Crystal record: Ti2ZrVGe2Si6 (C222)

Ti2ZrVGe2Si6 was modelled from TiVGeSi3 (C222; itself made from TiSi2 by substitution) by replacing 50% of the V by Zr in an ordered pattern.

Method
The geometry is from PBEsol (420 eV cutoff) under symmetry constraints. Values from the machine-learned potential PET-OMat-S and r2SCAN follow a separate relaxation.

Computing times, on virtual CPUs of a shared Intel Xeon (Granite Rapids) server
Method | k-points | One run
PBEsol | 8×8×4 | 2.8 min on 1 CPU
r2SCAN | 8×8×4 | 90 s on 1 CPU
PET-OMat-S | n/a | under 1 s on 1 CPU
One run is the wall time to compute the 12-atom cell from scratch, at fixed geometry with those k-points, plus any analysis of its bands, orbitals and charges, which differs between methods.

The density of states is a broadened average over interpolated bands, and can be 20% or more from the value at the Fermi level itself.

Properties
Property | Method and value
Formation energy (eV/atom) | PBEsol gives −0.561, PET-OMat-S gives −0.459, r2SCAN gives −0.421
Volume per atom (Å³) | PBEsol gives 14.49, PET-OMat-S gives 14.97, r2SCAN gives 14.73
Bulk modulus (GPa) | PET-OMat-S gives 135
Density of states within 0.4 eV of E_F (states/eV per atom) | PBEsol gives 0.35, r2SCAN gives 0.33

It has no band gap in PBEsol.

Stability
At 0 K, PET-OMat-S finds no imaginary vibration in a supercell of 48 atoms. Its PBEsol energy of mixing from TiVGeSi3 and TiZrGeSi3 in the C222 structure is +11 meV/atom.

Structure
The crystal is orthorhombic (C222). Its primitive cell in extended XYZ format, in Å:
12
Lattice="2.4144 -4.3163 0 2.4144 4.3163 0 0 0 8.343" pbc="T T T"
Si 1.207 2.158 7.66
Si 2.414 0 7.05
Si 2.414 0 1.293
Si 1.207 -2.158 0.683
Si 0 0 2.668
Si 0 0 5.675
Ti 1.207 2.158 2.036
Ti 1.207 -2.158 6.307
Zr 2.414 0 4.172
V 0 0 0
Ge 1.207 2.158 4.971
Ge 1.207 -2.158 3.372